Relaxed structures from a DFT study of interstitial P in InSb (F-43m)

They can include metastable forms and reference structures, such as a clean host or a free molecule. Learned potentials proposed many of the starting structures, and made any amorphous part.

A periodic cell (In64PSb64, atomic moments summing to 0.4 μB), relaxed in r2SCAN+rVV10:
129
Lattice="-13.0415 0 13.0415 0 13.0415 13.0415 -13.0415 13.0415 0" pbc="T T T"
In -0.022 3.28 3.277
In -9.785 6.528 3.265
In -6.549 9.8 3.276
In -9.808 13.032 3.266
In -3.433 6.41 3.378
Sb -8.152 8.145 4.905
Sb -11.429 11.4 4.903
Sb -14.68 14.662 4.896
Sb -5.03 4.773 4.981
P -2.436 7.465 5.666
In -13.048 6.523 6.533
In -3.273 9.707 6.505
In -9.788 9.777 6.529
In -13.055 13.035 6.533
In -16.328 16.244 6.549
In -6.55 6.536 6.591
In -13.108 19.444 6.646
Sb -8.161 11.418 8.147
Sb -11.425 14.687 8.135
Sb -8.191 4.88 8.181
Sb -11.418 8.15 8.165
Sb -4.957 8.194 8.213
Sb -14.687 11.404 8.161
Sb -17.965 14.635 8.188
Sb -14.744 17.842 8.253
In -13.058 3.266 9.808
In -6.55 3.252 9.799
In -16.311 6.525 9.793
In -9.822 6.505 9.813
In -3.324 6.537 9.796
In -13.051 9.783 9.791
In -6.564 9.806 9.816
In -0.034 9.793 9.79
In -16.326 13.01 9.808
In -9.788 13.077 9.751
In -13.046 16.268 9.824
In -6.53 16.315 9.791
Sb -14.668 8.143 11.425
Sb -8.134 8.115 11.395
Sb -17.951 11.383 11.445
Sb -11.405 11.44 11.379
Sb -4.897 11.422 11.411
Sb -21.216 14.661 11.427
Sb -14.694 14.657 11.416
Sb -8.152 14.672 11.41
Sb -17.961 17.922 11.428
Sb -11.418 17.94 11.4
Sb -14.693 21.185 11.409
Sb -11.454 4.892 11.46
In -9.673 9.864 12.936
In -3.279 9.779 13.039
In -13.012 13.088 13.016
In -6.49 13.081 13.047
In -16.312 16.299 13.042
In -9.766 16.334 13.022
In -13.052 19.563 13.036
In -9.788 22.8 13.032
In -9.806 3.251 13.058
In -19.528 6.537 13.071
In -13.036 6.566 13.112
In -16.282 9.771 13.062
In -19.581 13.037 13.056
In -19.589 19.54 13.073
In -13.053 26.069 13.056
Sb -11.289 8.278 14.55
Sb -14.7 11.52 14.616
Sb -14.724 4.905 14.7
Sb -17.911 8.17 14.734
Sb -21.221 11.404 14.67
Sb -8.118 11.446 14.665
Sb -24.484 14.672 14.69
Sb -17.964 14.692 14.671
Sb -11.399 14.711 14.659
Sb -4.872 14.696 14.678
Sb -21.243 17.931 14.703
Sb -14.685 17.937 14.666
Sb -8.15 17.946 14.673
Sb -17.949 21.19 14.673
Sb -11.423 21.189 14.673
Sb -14.692 24.443 14.679
In -12.873 10.084 16.136
In -9.843 6.565 16.29
In -6.533 9.781 16.307
In -3.277 13.036 16.311
In -16.318 13.094 16.307
In -9.755 13.09 16.275
In -19.593 16.309 16.316
In -13.042 16.325 16.297
In -6.579 16.261 16.291
In -16.317 19.564 16.303
In -13.055 22.818 16.305
Sb -13.661 7.584 16.95
Sb -17.887 11.386 17.912
Sb -21.167 14.614 17.93
Sb -14.675 14.703 17.935
Sb -17.948 17.936 17.934
Sb -11.413 17.941 17.938
Sb -21.207 21.186 17.927
Sb -14.68 21.184 17.935
Sb -17.945 24.446 17.942
Sb -11.353 11.52 17.962
Sb -8.159 14.656 17.958
Sb -24.443 17.912 17.97
In -9.795 9.776 19.545
In -22.785 16.263 19.543
In -19.52 13.005 19.564
In -13.055 13.083 19.576
In -16.316 16.319 19.573
In -9.795 16.299 19.565
In -19.578 19.564 19.569
In -16.31 22.815 19.567
In -19.584 26.054 19.586
Sb -14.673 11.379 21.134
Sb -17.939 14.679 21.197
Sb -11.422 14.687 21.216
Sb -21.203 17.924 21.189
Sb -14.677 17.936 21.206
Sb -24.512 21.212 21.165
Sb -17.942 21.191 21.199
Sb -21.22 24.428 21.21
In -16.305 13.009 22.779
In -9.801 13.037 22.831
In -22.855 19.574 22.786
In -19.576 22.809 22.839
Sb -14.676 14.624 24.43
Sb -17.929 17.927 24.464
Sb -21.198 21.16 24.454
Sb -24.466 24.442 24.459
In -16.274 16.288 26.058

A periodic cell (In64PSb64, charge +1), relaxed in r2SCAN+rVV10:
129
Lattice="-13.0415 0 13.0415 0 13.0415 13.0415 -13.0415 13.0415 0" pbc="T T T"
In -6.52 6.513 0.035
In -9.794 9.772 0.032
In -3.28 6.501 3.246
In -9.807 13.021 3.239
In -6.534 9.775 3.265
Sb -4.913 4.88 4.876
Sb -8.168 8.14 4.878
Sb -11.427 11.392 4.873
Sb -14.677 14.671 4.875
In -6.517 0.035 6.513
In -3.278 3.25 6.497
In -6.538 6.512 6.506
In -0.055 6.483 6.48
In -16.268 9.775 6.51
In -9.794 9.77 6.506
In -3.277 9.775 6.513
In -13.061 13.021 6.494
In -6.534 13.029 6.511
In -9.835 16.241 6.465
Sb -8.165 4.884 8.135
Sb -11.422 8.141 8.133
Sb -4.907 8.144 8.134
Sb -14.671 11.404 8.149
Sb -8.164 11.402 8.135
Sb -11.434 14.636 8.13
Sb -14.707 17.92 8.135
Sb -17.936 14.679 8.153
In -13.105 16.241 9.73
In -9.787 0.037 9.783
In -6.53 3.271 9.77
In -16.267 6.514 9.785
In -9.793 6.513 9.763
In -3.28 6.521 9.765
In -13.034 9.774 9.77
In -6.536 9.77 9.763
In -16.358 12.986 9.766
In -9.787 13.031 9.764
In -3.279 13.04 9.771
In -9.844 19.508 9.963
Sb -18.022 11.328 11.324
Sb -11.424 4.88 11.387
Sb -8.164 8.144 11.393
Sb -14.666 8.159 11.408
Sb -11.412 11.411 11.401
Sb -4.909 11.402 11.391
Sb -14.72 14.626 11.383
Sb -21.189 14.68 11.406
Sb -8.161 14.679 11.383
Sb -11.517 17.834 11.443
Sb -17.936 17.934 11.402
Sb -14.678 21.192 11.387
In -9.802 3.252 13.023
In -13.052 6.503 13.021
In -6.529 6.522 13.018
In -16.354 9.777 12.99
In -9.785 9.777 13.022
In -3.272 9.787 13.025
In -19.577 12.988 12.987
In -13.071 13.023 13.014
In -6.528 13.039 13.022
In -0.015 13.043 13.038
In -16.33 16.267 13.014
In -9.792 16.272 13.042
In -3.261 16.283 13.04
In -13.086 19.549 13.042
Sb -11.426 8.144 14.635
Sb -14.716 11.397 14.626
Sb -17.96 14.627 14.625
Sb -11.444 14.656 14.646
Sb -21.202 17.923 14.632
Sb -14.7 17.897 14.643
Sb -14.681 4.883 14.66
Sb -17.937 8.158 14.676
Sb -21.196 11.403 14.669
Sb -8.155 11.395 14.668
Sb -24.466 14.671 14.663
Sb -4.906 14.664 14.662
Sb -8.173 17.916 14.663
Sb -17.95 21.192 14.664
Sb -11.436 21.166 14.661
Sb -14.679 24.443 14.66
In -9.815 6.487 16.241
In -13.105 9.736 16.238
In -19.612 16.244 16.239
In -13.046 3.263 16.294
In -16.327 13.024 16.272
In -9.793 13.049 16.262
In -3.26 13.043 16.284
In -13.057 16.294 16.284
In -6.542 16.288 16.291
In -16.299 19.549 16.259
In -9.799 19.548 16.294
In -13.057 22.802 16.286
In -19.512 22.867 16.313
Sb -11.514 11.451 17.829
Sb -17.899 17.835 17.828
Sb -14.706 8.141 17.914
Sb -17.94 11.409 17.928
Sb -21.211 14.636 17.908
Sb -14.695 14.658 17.898
Sb -8.174 14.662 17.915
Sb -24.462 17.933 17.916
Sb -11.428 17.917 17.916
Sb -21.239 21.135 17.909
Sb -14.682 21.168 17.909
Sb -17.908 24.474 17.961
In -9.838 9.972 19.503
In -13.081 13.05 19.549
In -9.797 16.297 19.546
In -19.376 19.513 19.5
In -13.049 19.549 19.545
In -16.298 16.273 19.551
P -22.041 20.343 20.343
Sb -21.261 17.905 21.119
Sb -24.475 21.135 21.141
Sb -14.675 11.396 21.185
Sb -17.958 14.679 21.179
Sb -11.428 14.663 21.169
Sb -14.68 17.918 21.171
Sb -17.885 21.179 21.182
Sb -21.204 24.502 21.18
In -19.665 22.72 22.723
In -13.053 16.29 22.8
In -19.528 16.338 22.854
In -26.069 22.867 22.866
Sb -14.681 14.664 24.437
Sb -17.911 17.962 24.474
Sb -21.207 21.174 24.499
Sb -24.423 24.473 24.473

A periodic cell (In27PSb27, charge +1), relaxed in r2SCAN+rVV10:
55
Lattice="9.7811 0 -9.7811 0 9.7811 -9.7811 9.7811 9.7811 0" pbc="T T T"
Sb 11.431 11.477 -17.857
Sb 14.56 14.557 -17.864
Sb 17.552 17.935 -17.925
In 19.491 16.389 -16.413
Sb 14.826 17.835 -14.797
Sb 11.366 8.159 -14.733
Sb 14.605 11.459 -14.719
Sb 18.026 14.603 -14.677
Sb 8.12 11.445 -14.64
Sb 11.328 14.727 -14.617
In 3.545 9.811 -13.248
In 6.614 6.459 -13.061
In 12.942 6.494 -13.081
In 9.77 9.779 -13.07
In 16.139 9.786 -13.115
In 12.989 13.068 -13.063
Sb 11.922 17.721 -11.715
Sb 14.804 14.534 -11.469
Sb 11.378 4.842 -11.399
Sb 8.17 8.136 -11.429
Sb 14.556 8.124 -11.449
Sb 4.938 11.414 -11.417
Sb 11.373 11.425 -11.441
Sb 17.802 11.247 -11.334
Sb 8.115 14.729 -11.343
In 0.917 9.662 -9.961
In 3.48 6.376 -9.783
In 16.047 6.403 -9.772
In 9.76 6.493 -9.78
In 6.562 9.774 -9.797
In 12.959 9.753 -9.814
In 3.255 12.997 -9.812
In 9.761 13.041 -9.796
In 6.501 3.182 -9.672
Sb 4.937 8.146 -8.164
Sb 11.386 8.114 -8.152
Sb 8.157 11.411 -8.152
Sb 14.474 11.464 -8.155
Sb 11.37 14.75 -8.229
Sb 8.113 4.896 -8.142
In 6.397 0.204 -6.516
In 9.712 3.314 -6.469
In 6.513 6.524 -6.478
In 12.989 6.495 -6.496
In 3.285 9.749 -6.541
In 9.77 9.759 -6.54
In 6.549 13.036 -6.507
In 12.914 13.143 -6.502
Sb 4.855 4.893 -4.884
Sb 8.118 8.196 -4.873
Sb 11.441 11.339 -4.905
In 6.527 3.331 -3.229
In 9.713 6.645 -3.15
In 9.833 12.888 -3.201
P 8.435 8.827 -0.712

A periodic cell (In64PSb64, charge +1), relaxed in r2SCAN+rVV10:
129
Lattice="-13.0415 0 13.0415 0 13.0415 13.0415 -13.0415 13.0415 0" pbc="T T T"
In -6.512 3.284 3.291
In -9.723 6.507 3.272
In -3.252 6.509 3.264
In -12.941 9.756 3.287
Sb -4.865 4.89 4.915
Sb -8.098 8.137 4.895
Sb -11.364 11.421 4.893
Sb -14.651 14.652 4.876
In -6.515 0.05 6.546
In -9.771 3.27 6.518
In -9.797 9.723 6.488
In -16.28 9.776 6.516
In -13.024 13.027 6.513
In -16.252 16.303 6.522
In -13.056 19.539 6.541
In -6.487 6.518 6.556
Sb -11.455 8.137 8.122
Sb -14.673 11.424 8.142
Sb -8.239 11.441 8.07
Sb -11.419 14.688 8.134
Sb -8.159 4.907 8.157
Sb -4.889 8.194 8.182
Sb -17.913 14.714 8.159
Sb -14.715 17.977 8.196
In -6.671 9.796 9.681
In -6.486 3.323 9.784
In -16.281 6.513 9.768
In -9.844 6.508 9.763
In -19.528 9.785 9.763
In -13.051 9.787 9.765
In -9.815 13.046 9.77
In -22.757 13.072 9.765
In -16.302 13.058 9.774
In -13.05 16.323 9.754
In -3.269 6.627 9.879
In -3.185 12.882 9.882
Sb -14.146 21.006 11.145
Sb -11.447 4.864 11.4
Sb -14.659 8.143 11.399
Sb -8.203 8.128 11.383
Sb -17.909 11.412 11.402
Sb -11.431 11.417 11.402
Sb -8.107 14.625 11.373
Sb -21.136 14.693 11.396
Sb -14.66 14.683 11.392
Sb -11.276 17.828 11.357
Sb -5.113 11.349 11.478
Sb -17.936 17.99 11.465
P -4.652 8.979 12.359
In -15.382 22.726 12.892
In -9.813 3.209 12.993
In -16.28 3.25 13.03
In -19.523 6.502 13.034
In -13.054 6.505 13.041
In -22.751 9.768 13.025
In -16.286 9.773 13.027
In -9.824 9.754 13.012
In -19.532 13.045 13.033
In -25.987 13.064 13.031
In -13.049 13.053 13.036
In -9.698 16.234 13.041
In -16.295 16.301 13.019
In -6.719 6.405 13.066
In -12.813 19.427 13.056
In -6.601 13.07 13.159
Sb -14.66 17.971 14.611
Sb -14.667 4.871 14.677
Sb -17.904 8.139 14.662
Sb -11.427 8.138 14.671
Sb -21.145 11.404 14.664
Sb -14.663 11.406 14.659
Sb -8.285 11.439 14.687
Sb -24.408 14.658 14.697
Sb -17.906 14.674 14.664
Sb -11.439 14.71 14.654
Sb -4.893 14.7 14.678
Sb -21.301 17.823 14.719
Sb -8.119 17.92 14.659
Sb -18.249 21.213 14.702
Sb -11.328 21.186 14.671
Sb -14.54 24.537 14.764
In -16.294 19.658 16.182
In -9.82 6.508 16.311
In -19.525 9.77 16.296
In -13.038 9.785 16.299
In -22.756 13.031 16.307
In -16.283 13.034 16.289
In -9.861 13.098 16.33
In -3.316 13.061 16.317
In -26.064 16.291 16.297
In -19.535 16.295 16.297
In -13.056 16.353 16.288
In -6.642 9.931 16.375
Sb -14.65 8.134 17.924
Sb -17.903 11.404 17.926
Sb -11.417 11.403 17.946
Sb -21.14 14.668 17.942
Sb -14.649 14.671 17.905
Sb -8.152 14.679 17.927
Sb -11.394 17.939 17.92
Sb -17.871 17.95 17.864
Sb -21.15 21.14 17.9
Sb -14.666 21.21 17.89
Sb -24.461 17.912 17.956
Sb -17.935 24.474 17.971
In -16.285 9.756 19.544
In -16.305 16.253 19.549
In -19.502 19.532 19.54
In -13.067 19.541 19.525
In -22.728 22.829 19.482
In -19.533 13.019 19.565
In -13.036 13.058 19.565
In -22.795 16.286 19.552
Sb -24.287 21.125 21.063
Sb -14.618 11.357 21.179
Sb -17.86 14.553 21.247
Sb -11.389 14.669 21.188
Sb -21.117 17.883 21.165
Sb -14.685 17.908 21.164
Sb -17.909 21.184 21.177
Sb -21.162 24.451 21.177
In -25.785 22.872 22.627
In -19.494 16.251 22.803
In -13.057 16.278 22.792
In -22.732 19.529 22.799
Sb -17.903 17.914 24.435
Sb -21.136 21.176 24.434
Sb -24.358 24.471 24.446
Sb -14.646 14.635 24.469

A periodic cell (In27PSb27, charge +1), relaxed in r2SCAN+rVV10:
55
Lattice="9.7811 0 -9.7811 0 9.7811 -9.7811 9.7811 9.7811 0" pbc="T T T"
Sb 11.432 11.49 -17.991
Sb 14.676 14.734 -17.954
Sb 17.952 17.985 -17.896
In 13.16 10.022 -16.344
In 16.372 13.192 -16.311
In 9.816 6.656 -16.201
Sb 8.102 11.497 -14.779
Sb 11.787 8.183 -14.734
Sb 14.821 11.503 -14.664
Sb 11.421 14.732 -14.709
Sb 14.59 17.968 -14.682
Sb 17.943 14.794 -14.605
In 13.021 13.024 -13.157
In 16.066 16.217 -13.052
In 9.795 3.328 -13.03
In 6.519 13.02 -13.032
In 8.888 9.719 -12.873
P 11.136 8.858 -12.389
Sb 11.439 5.029 -11.503
Sb 11.436 11.328 -11.535
Sb 14.757 8.198 -11.394
Sb 4.81 11.466 -11.426
Sb 17.958 11.487 -11.396
Sb 14.523 14.583 -11.373
Sb 8.143 14.682 -11.446
Sb 11.368 17.959 -11.408
Sb 7.637 8.009 -11.14
In 9.811 6.678 -9.894
In 9.774 0.047 -9.771
In 6.546 3.331 -9.765
In 13.01 3.397 -9.834
In 13.127 9.866 -9.783
In 9.653 12.984 -9.802
In 6.578 16.338 -9.762
In 12.926 16.282 -9.772
In 6.218 9.859 -9.608
Sb 8.219 4.978 -8.213
Sb 11.411 8.259 -8.215
Sb 4.735 8.09 -8.054
Sb 8.07 11.389 -8.132
Sb 14.688 11.494 -8.141
Sb 11.301 14.651 -8.142
In 9.836 3.342 -6.582
In 6.573 6.545 -6.553
In 13.007 6.592 -6.598
In 9.784 9.821 -6.525
In 16.233 9.788 -6.537
In 13.008 13.085 -6.536
Sb 5.003 4.821 -4.97
Sb 8.168 8.177 -4.908
Sb 11.38 11.469 -4.901
In 3.526 6.463 -3.292
In 9.78 6.541 -3.279
In 12.973 9.818 -3.263
In 6.6 9.812 -3.238

A periodic cell (In64PSb64, charge +1), relaxed in r2SCAN+rVV10:
129
Lattice="-13.0415 0 13.0415 0 13.0415 13.0415 -13.0415 13.0415 0" pbc="T T T"
In -3.267 3.264 0.018
In -3.261 0.018 3.264
In -6.517 3.279 3.282
In -9.845 13.07 3.272
In -6.816 9.831 3.454
Sb -4.851 4.931 4.842
Sb -11.44 11.41 4.902
Sb -14.689 14.714 4.879
Sb -8.316 8.085 5.015
In -3.31 3.261 6.515
In -6.509 6.498 6.498
In -0.037 6.521 6.483
In -3.28 9.76 6.533
In -13.049 13.089 6.493
In -9.794 16.314 6.519
In -9.873 9.789 6.597
Sb -8.141 4.87 8.125
Sb -14.667 11.428 8.11
Sb -8.148 11.405 8.138
Sb -14.702 17.935 8.121
Sb -11.449 8.097 8.178
Sb -4.914 8.136 8.151
Sb -17.95 14.649 8.16
Sb -11.413 14.681 8.151
In -12.915 9.928 9.705
In -13.057 16.327 9.746
In -6.537 3.248 9.781
In -9.741 6.507 9.771
In -3.274 6.513 9.774
In -6.522 9.788 9.781
In -0.039 9.773 9.785
In -3.28 13.038 9.792
In -16.247 13.058 9.761
In -9.706 13.104 9.752
In -9.841 19.549 9.769
In -16.316 6.617 9.893
Sb -18.061 11.493 11.317
Sb -11.305 4.785 11.361
Sb -8.134 8.141 11.408
Sb -14.361 8.174 11.371
Sb -11.281 11.443 11.393
Sb -4.899 11.408 11.422
Sb -21.236 14.659 11.38
Sb -14.673 14.7 11.401
Sb -8.126 14.715 11.428
Sb -17.94 17.915 11.401
Sb -11.449 17.921 11.42
Sb -14.701 21.182 11.416
In -12.97 13.071 12.924
In -12.851 6.41 13.012
In -0.03 13.047 13.048
In -19.658 13.062 13.047
In -6.515 13.055 13.046
In -9.871 16.236 13.04
In -16.327 16.294 13.048
In -6.751 19.432 13.028
In -19.552 19.548 13.04
In -13.084 19.546 13.048
In -9.74 9.758 13.064
In -22.791 16.253 13.084
In -16.317 22.816 13.054
In -9.854 22.81 13.055
In -17.216 9.682 13.19
P -14.901 8.977 13.719
Sb -14.666 4.948 14.617
Sb -14.46 11.35 14.601
Sb -17.962 14.64 14.648
Sb -11.363 8.133 14.693
Sb -21.285 11.428 14.674
Sb -8.132 11.417 14.678
Sb -11.46 14.626 14.707
Sb -24.506 14.695 14.683
Sb -4.9 14.686 14.686
Sb -8.288 17.829 14.722
Sb -21.161 17.908 14.679
Sb -14.703 17.913 14.686
Sb -17.944 21.185 14.681
Sb -11.467 21.176 14.688
Sb -14.692 24.453 14.679
Sb -18.454 7.966 14.936
In -16.296 6.62 16.206
In -16.386 12.888 16.198
In -13.074 3.323 16.297
In -9.753 13.046 16.309
In -19.552 16.279 16.328
In -13.113 16.253 16.32
In -9.874 19.528 16.326
In -22.765 19.555 16.314
In -16.325 19.554 16.313
In -19.553 22.829 16.315
In -13.075 22.825 16.319
In -12.898 9.798 16.397
Sb -14.677 8.195 17.897
Sb -17.991 11.362 17.945
Sb -14.748 14.556 17.873
Sb -21.217 14.67 17.934
Sb -8.146 14.685 17.943
Sb -24.446 17.953 17.923
Sb -14.695 21.182 17.944
Sb -17.929 24.465 17.937
Sb -11.329 11.442 18.009
Sb -17.923 17.909 17.955
Sb -11.488 17.882 17.958
Sb -21.152 21.183 17.956
In -13.075 13.023 19.557
In -6.539 13.027 19.564
In -19.573 13.061 19.563
In -16.303 16.255 19.572
In -9.806 16.287 19.568
In -19.542 19.542 19.594
In -13.101 19.532 19.584
In -22.812 22.768 19.593
In -16.322 22.817 19.563
Sb -14.702 11.406 21.195
Sb -17.957 14.675 21.219
Sb -11.462 14.669 21.178
Sb -21.212 17.94 21.203
Sb -24.507 21.179 21.186
Sb -17.941 21.211 21.226
Sb -21.238 24.463 21.186
Sb -14.733 17.951 21.257
In -9.847 13.032 22.814
In -13.069 16.296 22.824
In -19.549 16.357 22.838
In -19.662 22.798 22.794
Sb -14.696 14.676 24.457
Sb -17.945 17.977 24.513
Sb -21.276 21.187 24.45
Sb -24.5 24.448 24.457

A periodic cell (In27PSb27, atomic moments summing to 0.5 μB), relaxed in r2SCAN+rVV10:
55
Lattice="9.7811 0 -9.7811 0 9.7811 -9.7811 9.7811 9.7811 0" pbc="T T T"
In 9.774 9.846 -19.485
Sb 17.97 17.885 -17.967
Sb 11.441 11.443 -17.907
Sb 14.704 14.665 -17.927
In 6.638 9.794 -16.364
In 13.042 9.774 -16.287
Sb 14.745 17.87 -14.837
Sb 11.392 8.134 -14.69
Sb 8.182 11.427 -14.682
Sb 14.669 11.402 -14.668
Sb 17.948 14.604 -14.698
Sb 11.434 14.696 -14.659
In 16.31 16.248 -13.089
In 9.788 9.777 -13.049
In 13.047 13.041 -13.035
P 13.519 17.527 -12.469
Sb 8.121 8.132 -11.474
Sb 11.373 4.878 -11.441
Sb 14.655 8.12 -11.431
Sb 11.415 11.395 -11.42
Sb 17.926 11.36 -11.421
Sb 8.141 14.626 -11.391
Sb 14.686 14.625 -11.399
Sb 4.994 11.604 -11.317
Sb 11.198 17.766 -11.301
In 13.021 3.347 -9.751
In 9.711 6.493 -9.824
In 6.462 9.713 -9.834
In 13.027 9.748 -9.793
In 9.759 12.979 -9.773
In 16.283 12.974 -9.797
In 12.997 16.203 -9.733
Sb 8.126 4.839 -8.175
Sb 4.826 8.125 -8.177
Sb 11.375 8.095 -8.209
Sb 8.119 11.322 -8.181
Sb 14.673 11.345 -8.152
Sb 11.391 14.557 -8.107
In 6.472 6.484 -6.586
In 13.032 6.503 -6.579
In 9.747 9.686 -6.55
In 9.81 3.302 -6.506
In 6.532 12.989 -6.547
In 13.043 12.951 -6.503
In 9.792 16.247 -6.524
Sb 4.855 4.869 -4.923
Sb 8.091 8.088 -4.925
Sb 11.364 11.334 -4.91
In 6.557 3.317 -3.311
In 3.237 6.503 -3.28
In 9.693 6.454 -3.288
In 6.508 9.746 -3.277
In 9.774 12.992 -3.267
In 3.383 0.33 -3.184
In 6.514 6.506 -0.026

A periodic cell (In27PSb27, atomic moments summing to 0.5 μB), relaxed in r2SCAN+rVV10:
55
Lattice="9.7811 0 -9.7811 0 9.7811 -9.7811 9.7811 9.7811 0" pbc="T T T"
In 16.296 16.299 -19.477
Sb 11.52 11.32 -17.913
Sb 14.65 14.66 -17.9
Sb 17.966 17.937 -17.914
In 6.531 9.779 -16.295
In 9.873 12.974 -16.32
In 13.006 16.26 -16.251
Sb 11.465 8.149 -14.672
Sb 8.191 11.386 -14.681
Sb 17.965 14.671 -14.686
Sb 14.689 17.901 -14.685
Sb 14.763 11.404 -14.634
Sb 11.457 14.57 -14.629
In 13.102 12.986 -13.07
In 9.818 3.307 -13.022
In 6.544 6.498 -13.043
In 13.061 6.523 -13.021
In 9.824 9.772 -13.037
In 6.523 12.936 -13.024
In 13.038 19.493 -13.049
In 16.28 9.763 -12.81
Sb 8.044 14.733 -11.473
Sb 11.338 17.864 -11.501
Sb 11.46 4.894 -11.366
Sb 8.19 8.124 -11.424
Sb 4.895 11.317 -11.394
Sb 11.463 11.402 -11.425
Sb 18.024 11.398 -11.393
Sb 14.675 14.655 -11.435
Sb 14.63 8.116 -11.31
In 9.853 13.198 -9.972
In 16.243 12.931 -9.867
In 9.777 6.494 -9.756
In 3.293 6.558 -9.814
In 0.071 9.747 -9.769
In 6.586 9.735 -9.756
In 3.304 12.994 -9.776
In 12.959 9.713 -9.709
Sb 8.184 11.608 -8.366
Sb 8.203 4.656 -8.297
Sb 14.652 11.363 -8.162
Sb 11.441 14.699 -8.188
Sb 5.029 8.043 -8.101
Sb 11.328 8.131 -8.05
In 9.844 10.105 -6.671
In 3.286 3.28 -6.561
In 6.642 6.184 -6.533
In 0.046 6.524 -6.517
In 3.402 9.73 -6.491
In 6.559 13.043 -6.542
P 8.991 7.073 -5.725
Sb 7.41 9.041 -5.537
Sb 4.898 4.833 -4.829
Sb 11.475 11.463 -4.848
In 9.673 6.456 -3.383

A periodic cell (In27PSb27, atomic moments summing to 0.5 μB), relaxed in r2SCAN+rVV10:
55
Lattice="9.7811 0 -9.7811 0 9.7811 -9.7811 9.7811 9.7811 0" pbc="T T T"
Sb 14.681 14.67 -17.997
Sb 11.438 11.446 -17.94
Sb 17.936 17.977 -17.932
In 16.297 13.095 -16.304
In 12.919 9.862 -16.143
Sb 14.533 17.986 -14.855
Sb 8.242 11.419 -14.726
Sb 11.429 14.669 -14.691
Sb 18.015 14.695 -14.734
Sb 11.446 8.036 -14.643
Sb 14.692 11.458 -14.649
In 16.341 16.446 -13.336
In 9.824 9.662 -13.115
In 9.827 16.317 -13.06
In 3.267 9.783 -13.044
In 6.629 12.977 -13.041
In 13.053 13.069 -13.008
P 7.482 9.029 -12.534
Sb 11.499 4.866 -11.463
Sb 11.376 11.369 -11.476
Sb 14.733 14.79 -11.523
Sb 14.709 8.189 -11.413
Sb 4.985 11.331 -11.423
Sb 17.944 11.461 -11.408
Sb 8.177 14.697 -11.431
Sb 11.412 17.962 -11.404
Sb 7.502 7.503 -10.543
In 9.791 0.043 -9.772
In 6.548 3.384 -9.823
In 9.954 6.458 -9.77
In 3.33 6.58 -9.813
In 13.081 9.859 -9.81
In 3.327 12.979 -9.847
In 9.805 13.042 -9.837
In 6.33 9.863 -9.422
Sb 11.435 8.232 -8.195
Sb 14.708 11.501 -8.208
Sb 11.469 14.67 -8.24
Sb 8.22 4.909 -8.128
Sb 8.206 11.467 -8.11
Sb 4.716 8.161 -7.912
In 12.984 6.473 -6.63
In 9.838 16.311 -6.626
In 6.518 0.083 -6.542
In 3.285 3.3 -6.54
In 9.797 3.278 -6.544
In 6.554 6.517 -6.51
In 9.807 9.794 -6.493
Sb 4.983 4.827 -4.879
Sb 8.17 8.165 -4.884
Sb 11.447 11.444 -4.895
In 0.018 3.273 -3.269
In 3.396 6.484 -3.264
In 6.555 9.818 -3.263
In 6.558 6.55 -0.009

A periodic cell (In27PSb27, charge +1), relaxed in HSE06:
55
Lattice="9.7811 0 -9.7811 0 9.7811 -9.7811 9.7811 9.7811 0" pbc="T T T"
Sb 11.454 11.484 -17.853
Sb 14.569 14.567 -17.867
Sb 17.562 17.93 -17.934
In 19.496 16.381 -16.41
Sb 14.817 17.834 -14.79
Sb 11.365 8.157 -14.73
Sb 14.609 11.456 -14.716
Sb 18.021 14.598 -14.679
Sb 8.119 11.444 -14.64
Sb 11.335 14.723 -14.62
In 3.535 9.809 -13.243
In 6.613 6.456 -13.061
In 12.946 6.496 -13.078
In 9.769 9.779 -13.067
In 16.138 9.774 -13.117
In 12.988 13.061 -13.062
Sb 11.903 17.732 -11.705
Sb 14.791 14.542 -11.468
Sb 11.378 4.843 -11.4
Sb 8.17 8.135 -11.43
Sb 14.563 8.126 -11.444
Sb 4.94 11.414 -11.42
Sb 11.37 11.426 -11.435
Sb 17.781 11.245 -11.341
Sb 8.115 14.737 -11.347
In 0.915 9.676 -9.951
In 3.469 6.382 -9.785
In 16.053 6.407 -9.778
In 9.76 6.493 -9.782
In 6.561 9.771 -9.796
In 12.959 9.752 -9.815
In 3.264 13.005 -9.813
In 9.756 13.045 -9.797
In 6.495 3.189 -9.677
Sb 4.937 8.143 -8.163
Sb 11.381 8.119 -8.152
Sb 8.16 11.41 -8.154
Sb 14.487 11.455 -8.158
Sb 11.374 14.742 -8.227
Sb 8.113 4.895 -8.144
In 6.404 0.19 -6.516
In 9.713 3.312 -6.472
In 6.514 6.522 -6.478
In 12.986 6.497 -6.502
In 3.289 9.745 -6.534
In 9.765 9.758 -6.535
In 6.545 13.03 -6.512
In 12.924 13.135 -6.507
Sb 4.852 4.897 -4.886
Sb 8.116 8.19 -4.87
Sb 11.438 11.344 -4.905
In 6.527 3.334 -3.231
In 9.715 6.64 -3.156
In 9.83 12.888 -3.2
P 8.443 8.846 -0.705
